Relaxed structures: Sc5Ge2Te2

In Sc5Ge2Te2, one Ge atom in 8 was replaced by Si, As or Sn. All runs used one cell of 36 atoms, in which the atoms and the lattice relaxed.

Sc5Ge2Te2 (Cmce), relaxed in r2SCAN:
{"group": "Cmce", "cell": {"a": 14.305, "b": 7.416, "c": 7.43}, "sites": [["Ge", "8f", 0, 0.1421, 0.6396], ["Sc", "4a", 0, 0, 0], ["Sc", "16g", 0.1232, 0.1597, 0.3382], ["Te", "8d", 0.2052, 0, 0]]}

Sc5Ge2Te2 (Cmce), relaxed in PBEsol:
{"group": "Cmce", "cell": {"a": 14.17, "b": 7.304, "c": 7.317}, "sites": [["Ge", "8f", 0, 0.1388, 0.6365], ["Sc", "4a", 0, 0, 0], ["Sc", "16g", 0.1251, 0.1624, 0.3356], ["Te", "8d", 0.2055, 0, 0]]}

Sc5Ge2Te2 (Cmce), relaxed in HSE06:
{"group": "Cmce", "cell": {"a": 14.266, "b": 7.383, "c": 7.411}, "sites": [["Ge", "8f", 0, 0.142, 0.361], ["Sc", "4a", 0, 0, 0], ["Sc", "16g", 0.1239, 0.1599, 0.6623], ["Te", "8d", 0.2055, 0, 0]]}

Si substituting for Ge in Sc5Ge2Te2 (Cmce), 1 in 8, relaxed in r2SCAN:
36
Lattice="0 -7.4028 0.0132 -7.1556 3.7014 -0.0066 0 0.0265 -14.8335" pbc="T T T"
Sc 0 -7.366 -14.817
Te -4.22 -3.664 -14.819
Te -2.935 0.037 -14.826
Ge 0 -4.716 -13.787
Sc -1.757 -2.48 -13.618
Sc -5.398 1.222 -13.625
Sc -1.767 -6.18 -12.295
Sc -5.388 -2.478 -12.301
Ge 0 -0.994 -12.131
Te -2.931 -3.659 -11.113
Sc 0 -3.699 -11.11
Te -4.225 0.042 -11.12
Si 0 -6.36 -10.108
Sc -1.763 -1.143 -9.921
Sc -5.393 2.559 -9.927
Sc -1.749 -4.912 -8.637
Sc -5.406 -1.211 -8.644
Ge 0 -2.649 -8.459
Te -4.211 -3.717 -7.407
Te -2.945 -0.016 -7.414
Sc 0 0.011 -7.441
Ge 0 -4.76 -6.378
Sc -1.754 -2.526 -6.22
Sc -5.402 1.176 -6.227
Sc -1.767 -6.22 -4.899
Sc -5.388 -2.518 -4.906
Ge 0 -1.048 -4.746
Te -2.933 -3.693 -3.7
Sc 0 -3.697 -3.705
Te -4.223 0.008 -3.706
Ge 0 -6.341 -2.661
Sc -1.763 -1.171 -2.507
Sc -5.393 2.53 -2.514
Sc -1.764 -4.873 -1.187
Sc -5.391 -1.171 -1.193
Ge 0 -2.639 -1.026

Si substituting for Ge in Sc5Ge2Te2 (Cmce), 1 in 8, relaxed in PBEsol:
36
Lattice="0 -7.2953 0.0106 -7.0853 3.6476 -0.0053 0 0.0213 -14.6143" pbc="T T T"
Sc 0 -7.265 -14.601
Te -4.172 -3.617 -14.601
Te -2.913 0.031 -14.607
Ge 0 -4.629 -13.609
Sc -1.767 -2.429 -13.398
Sc -5.319 1.219 -13.404
Sc -1.775 -6.077 -12.137
Sc -5.311 -2.429 -12.143
Ge 0 -0.962 -11.929
Te -4.176 0.035 -10.955
Te -2.909 -3.613 -10.949
Sc 0 -3.648 -10.949
Si 0 -6.296 -9.984
Sc -1.771 -1.154 -9.755
Sc -5.314 2.494 -9.76
Sc -1.759 -4.86 -8.53
Sc -5.327 -1.213 -8.535
Ge 0 -2.638 -8.308
Te -4.163 -3.66 -7.299
Te -2.922 -0.013 -7.305
Sc 0 0.008 -7.329
Ge 0 -4.663 -6.311
Sc -1.764 -2.466 -6.107
Sc -5.321 1.182 -6.112
Sc -5.309 -2.46 -4.855
Sc -1.776 -6.107 -4.85
Ge 0 -1.006 -4.651
Sc 0 -3.643 -3.651
Te -4.175 0.007 -3.651
Te -2.911 -3.641 -3.646
Ge 0 -6.276 -2.648
Sc -5.313 2.471 -2.454
Sc -1.772 -1.177 -2.449
Sc -1.773 -4.826 -1.192
Sc -5.312 -1.178 -1.198
Ge 0 -2.628 -0.988

Si substituting for Ge in Sc5Ge2Te2 (Cmce), 1 in 8, relaxed in HSE06:
36
Lattice="0 -7.3729 0.0152 -7.1355 3.6865 -0.0076 0 0.0304 -14.7985" pbc="T T T"
Sc 0 -7.333 -14.781
Te -4.202 -3.646 -14.783
Te -2.934 0.04 -14.791
Ge 0 -4.693 -13.757
Sc -1.761 -2.463 -13.581
Sc -5.375 1.224 -13.588
Sc -1.772 -6.149 -12.268
Sc -5.364 -2.462 -12.275
Ge 0 -0.986 -12.099
Sc 0 -3.681 -11.082
Te -2.927 -3.636 -11.085
Te -4.209 0.05 -11.092
Si 0 -6.327 -10.085
Sc -1.765 -1.13 -9.893
Sc -5.37 2.557 -9.9
Sc -1.754 -4.898 -8.621
Sc -5.382 -1.211 -8.629
Ge 0 -2.637 -8.436
Te -4.19 -3.703 -7.387
Te -2.945 -0.017 -7.395
Sc 0 0.015 -7.423
Ge 0 -4.739 -6.365
Sc -1.756 -2.511 -6.201
Sc -5.379 1.176 -6.208
Sc -1.776 -6.193 -4.891
Sc -5.36 -2.506 -4.899
Ge 0 -1.04 -4.727
Te -2.929 -3.678 -3.69
Sc 0 -3.682 -3.696
Te -4.206 0.008 -3.697
Ge 0 -6.319 -2.661
Sc -1.771 -1.169 -2.495
Sc -5.365 2.518 -2.503
Sc -1.767 -4.858 -1.188
Sc -5.368 -1.172 -1.196
Ge 0 -2.63 -1.02

As substituting for Ge in Sc5Ge2Te2 (Cmce), 1 in 8, relaxed in r2SCAN:
36
Lattice="0 -7.4119 -0.0183 -7.1458 3.706 0.0091 0 -0.0366 -14.8539" pbc="T T T"
Sc 0 -0.051 -14.852
Ge 0 -4.812 -13.835
Sc -1.776 -2.588 -13.668
Sc -5.37 1.118 -13.659
Sc -1.739 -6.285 -12.337
Sc -5.406 -2.579 -12.328
Ge 0 -1.137 -12.224
Te -2.929 -3.748 -11.15
Sc 0 -3.731 -11.141
Te -4.217 -0.042 -11.141
As 0 -6.344 -10.078
Sc -1.745 -1.198 -9.955
Sc -5.4 2.508 -9.946
Sc -1.77 -4.871 -8.622
Sc -5.376 -1.165 -8.612
Ge 0 -2.66 -8.454
Sc 0 -7.414 -7.446
Te -4.224 -3.697 -7.447
Te -2.922 0.009 -7.438
Ge 0 -4.746 -6.4
Sc -1.777 -2.513 -6.23
Sc -5.368 1.193 -6.221
Sc -1.762 -6.236 -4.937
Sc -5.384 -2.53 -4.927
Ge 0 -1.058 -4.752
Te -2.932 -3.715 -3.725
Sc 0 -3.714 -3.725
Te -4.213 -0.009 -3.716
Ge 0 -6.369 -2.698
Sc -1.762 -1.194 -2.516
Sc -5.384 2.512 -2.507
Sc -1.767 -4.906 -1.213
Sc -5.379 -1.2 -1.204
Ge 0 -2.671 -1.048
Te -4.22 -3.724 -0.009
Te -2.926 -0.018 0

As substituting for Ge in Sc5Ge2Te2 (Cmce), 1 in 8, relaxed in PBEsol:
36
Lattice="0 -7.3045 -0.0144 -7.0779 3.6523 0.0072 0 -0.0288 -14.6286" pbc="T T T"
Te -4.176 -3.696 -14.633
Te -2.902 -0.044 -14.625
Sc 0 -0.041 -14.626
Ge 0 -4.709 -13.646
Sc -1.785 -2.52 -13.44
Sc -5.293 1.133 -13.432
Sc -1.748 -6.164 -12.163
Sc -5.329 -2.512 -12.156
Ge 0 -1.091 -12.018
Te -2.905 -3.682 -10.979
Sc 0 -3.675 -10.969
Te -4.173 -0.03 -10.971
As 0 -6.274 -9.95
Sc -1.753 -1.191 -9.785
Sc -5.324 2.462 -9.778
Sc -1.775 -4.824 -8.512
Sc -5.303 -1.172 -8.505
Ge 0 -2.64 -8.303
Sc 0 -7.302 -7.334
Te -4.176 -3.646 -7.332
Te -2.902 0.006 -7.325
Ge 0 -4.654 -6.322
Sc -1.783 -2.457 -6.115
Sc -5.295 1.195 -6.108
Sc -1.772 -6.124 -4.879
Sc -5.306 -2.471 -4.871
Ge 0 -1.016 -4.655
Te -2.91 -3.66 -3.666
Sc 0 -3.659 -3.666
Te -4.168 -0.008 -3.659
Ge 0 -6.3 -2.677
Sc -1.771 -1.196 -2.457
Sc -5.307 2.456 -2.449
Sc -1.776 -4.853 -1.211
Sc -5.302 -1.201 -1.204
Ge 0 -2.654 -1.007

As substituting for Ge in Sc5Ge2Te2 (Cmce), 1 in 8, relaxed in HSE06:
36
Lattice="0 -7.3758 -0.018 -7.1269 3.6879 0.009 0 -0.0359 -14.8225" pbc="T T T"
Sc 0 -0.05 -14.817
Ge 0 -4.785 -13.816
Sc -1.785 -2.573 -13.629
Sc -5.342 1.115 -13.62
Sc -1.743 -6.247 -12.315
Sc -5.384 -2.559 -12.306
Ge 0 -1.129 -12.192
Te -2.927 -3.729 -11.129
Sc 0 -3.712 -11.116
Te -4.2 -0.041 -11.12
As 0 -6.312 -10.064
Sc -1.751 -1.195 -9.925
Sc -5.376 2.493 -9.916
Sc -1.777 -4.849 -8.614
Sc -5.35 -1.161 -8.605
Ge 0 -2.649 -8.427
Sc 0 -7.378 -7.435
Te -4.207 -3.677 -7.431
Te -2.92 0.011 -7.422
Ge 0 -4.719 -6.396
Sc -1.787 -2.494 -6.209
Sc -5.34 1.193 -6.2
Sc -1.766 -6.205 -4.933
Sc -5.361 -2.517 -4.924
Ge 0 -1.053 -4.736
Te -2.93 -3.698 -3.717
Sc 0 -3.696 -3.718
Te -4.197 -0.01 -3.708
Ge 0 -6.339 -2.699
Sc -1.766 -1.192 -2.505
Sc -5.361 2.496 -2.496
Sc -1.775 -4.888 -1.217
Sc -5.352 -1.2 -1.208
Ge 0 -2.661 -1.036
Te -4.204 -3.708 -0.009
Te -2.923 -0.02 0

Sn substituting for Ge in Sc5Ge2Te2 (Cmce), 1 in 8, relaxed in r2SCAN:
36
Lattice="0 -7.4484 -0.0165 -7.1671 3.7242 0.0082 0 -0.033 -14.926" pbc="T T T"
Ge 0 -4.828 -13.893
Sc -1.753 -2.576 -13.747
Sc -5.415 1.149 -13.739
Sc -1.826 -6.298 -12.499
Sc -5.341 -2.574 -12.49
Ge 0 -1.09 -12.245
Te -2.938 -3.797 -11.22
Sc 0 -3.705 -11.228
Te -4.229 -0.073 -11.212
Sn 0 -6.445 -10.186
Sc -1.834 -1.298 -9.971
Sc -5.333 2.426 -9.963
Sc -1.802 -4.854 -8.614
Sc -5.365 -1.129 -8.606
Ge 0 -2.662 -8.497
Te -4.244 -3.698 -7.459
Te -2.923 0.026 -7.451
Sc 0 -0.025 -7.401
Ge 0 -4.779 -6.415
Sc -1.772 -2.53 -6.25
Sc -5.395 1.194 -6.242
Sc -1.755 -6.261 -4.935
Sc -5.412 -2.537 -4.926
Ge 0 -1.07 -4.763
Te -2.94 -3.73 -3.741
Sc 0 -3.726 -3.729
Te -4.227 -0.006 -3.732
Ge 0 -6.394 -2.696
Sc -1.766 -1.193 -2.529
Sc -5.401 2.532 -2.521
Sc -1.754 -4.916 -1.22
Sc -5.413 -1.192 -1.211
Ge 0 -2.665 -1.061
Te -4.219 -3.734 -0.033
Te -2.948 -0.01 -0.025
Sc 0 -0.007 -0.009

Sn substituting for Ge in Sc5Ge2Te2 (Cmce), 1 in 8, relaxed in PBEsol:
36
Lattice="0 -7.3396 -0.0205 -7.0977 3.6698 0.0103 0 -0.0411 -14.7043" pbc="T T T"
Ge 0 -4.738 -13.718
Sc -1.768 -2.53 -13.524
Sc -5.33 1.14 -13.513
Sc -1.826 -6.191 -12.333
Sc -5.272 -2.521 -12.323
Ge 0 -1.064 -12.053
Te -2.917 -3.747 -11.058
Sc 0 -3.654 -11.062
Te -4.181 -0.077 -11.048
Sn 0 -6.368 -10.048
Sc -1.835 -1.3 -9.804
Sc -5.263 2.369 -9.794
Sc -1.814 -4.801 -8.507
Sc -5.284 -1.131 -8.497
Ge 0 -2.649 -8.345
Te -4.202 -3.643 -7.352
Te -2.896 0.027 -7.342
Sc 0 -0.026 -7.286
Ge 0 -4.684 -6.346
Sc -1.785 -2.473 -6.137
Sc -5.313 1.197 -6.127
Sc -1.764 -6.151 -4.885
Sc -5.334 -2.481 -4.875
Ge 0 -1.033 -4.667
Te -2.918 -3.68 -3.688
Sc 0 -3.676 -3.676
Te -4.18 -0.011 -3.678
Ge 0 -6.333 -2.685
Sc -1.775 -1.205 -2.473
Sc -5.322 2.465 -2.463
Sc -1.766 -4.872 -1.228
Sc -5.331 -1.202 -1.217
Ge 0 -2.66 -1.02
Te -4.174 -3.687 -0.038
Te -2.924 -0.017 -0.027
Sc 0 -0.01 -0.01

Sn substituting for Ge in Sc5Ge2Te2 (Cmce), 1 in 8, relaxed in HSE06:
36
Lattice="0 -7.4179 -0.0164 -7.1477 3.709 0.0082 0 -0.0329 -14.8911" pbc="T T T"
Ge 0 -4.814 -13.864
Sc -1.754 -2.566 -13.714
Sc -5.394 1.142 -13.705
Sc -1.833 -6.273 -12.473
Sc -5.315 -2.564 -12.464
Ge 0 -1.09 -12.212
Te -2.937 -3.787 -11.193
Sc 0 -3.692 -11.201
Te -4.21 -0.078 -11.185
Sn 0 -6.42 -10.163
Sc -1.84 -1.298 -9.941
Sc -5.307 2.411 -9.933
Sc -1.806 -4.831 -8.6
Sc -5.341 -1.122 -8.591
Ge 0 -2.65 -8.469
Te -4.228 -3.675 -7.442
Te -2.92 0.034 -7.434
Sc 0 -0.025 -7.386
Ge 0 -4.752 -6.406
Sc -1.779 -2.511 -6.228
Sc -5.369 1.198 -6.22
Sc -1.759 -6.231 -4.93
Sc -5.388 -2.522 -4.922
Ge 0 -1.06 -4.745
Te -2.938 -3.714 -3.733
Sc 0 -3.709 -3.721
Te -4.21 -0.005 -3.725
Ge 0 -6.372 -2.698
Sc -1.773 -1.19 -2.516
Sc -5.374 2.519 -2.508
Sc -1.757 -4.903 -1.223
Sc -5.39 -1.194 -1.215
Ge 0 -2.657 -1.058
Te -4.202 -3.721 -0.033
Te -2.946 -0.012 -0.025
Sc 0 -0.008 -0.009
